Trigonal Zr3Te5Se from first principles

This crystal was modelled from PtSe2 (P-3m1) by replacing 83.3% of the Se by Te in an ordered pattern, then replacing Pt by Zr.

Method
Our DFT code relaxed the cell in r2SCAN+D3(BJ), with our DFT code's soft PAW datasets, plane waves to 500 eV, Gaussian smearing of 0.1 eV. A copy was also relaxed with the hybrid HSE06+D3(BJ) (our DFT code) and rVV10 (our DFT code).

Computing times, on virtual CPUs of a shared AMD EPYC server
Method | k-points | One run
r2SCAN+D3(BJ) (our DFT code) | 5×5×5 | 71 s on 1 CPU
r2SCAN+D3(BJ) (VASP) | 5×5×5 | not given
rVV10 (our DFT code) | 5×5×5 | 54 s on 1 CPU
r2SCAN+SOC (our DFT code) | 5×5×5 | 94 s on 2 CPUs
HSE06+D3(BJ) (our DFT code) | 5×5×5 | 68 s on 6 CPUs
One run is the wall time to compute the 9-atom cell from scratch, at fixed geometry with those k-points, plus any analysis of its bands, orbitals and charges, which differs between methods.

The cell's proportions changed by 28% as it relaxed. HSE06+D3(BJ) (our DFT code): In tests on layered crystals, this functional made a layer's own lattice about 1% too small, and put the layers about 3% too close. HSE06+D3(BJ) tends to make a metal's bands too wide and its moments too large, so a GGA is often nearer to measurement. The density of states is a broadened average over interpolated bands, and can be 20% or more from the value at the Fermi level itself.

Structure
{"space_group": "R3 (No. 146, hexagonal axes)", "abc_angstrom": [6.839, 6.839, 20.062], "angles": [90, 90, 120], "sites": [["Te", "9b", 0.0012, 0.6627, 0.2457], ["Se", "3a", 0, 0, 0.4098], ["Te", "3a", 0, 0, 0.0901], ["Te", "3a", 0, 0, 0.7565], ["Zr", "9b", 0.0069, 0.3397, 0.0022]]}

Properties
Property | Method and value
Formation energy (eV/atom) | r2SCAN+D3(BJ) gives −1.143, HSE06+D3(BJ) gives −1.129, rVV10 gives −0.917
Volume per atom (Å³) | r2SCAN+D3(BJ) gives 30.09, HSE06+D3(BJ) gives 27.26, rVV10 gives 30.63
Bulk modulus (GPa) | HSE06+D3(BJ) gives 37, rVV10 gives 29
Density of states at E_F (states/eV per atom) | r2SCAN+D3(BJ) gives 0.17, HSE06+D3(BJ) gives 0.18, rVV10 gives 0.28
Shear modulus (GPa) | HSE06+D3(BJ) gives 31, rVV10 gives 19

It has no band gap in r2SCAN+D3(BJ), and the states at the Fermi level are mainly Zr d and Te p. It has none in HSE06+D3(BJ) either.

Stability
At 0 K, r2SCAN+D3(BJ) finds no imaginary vibration at the zone centre.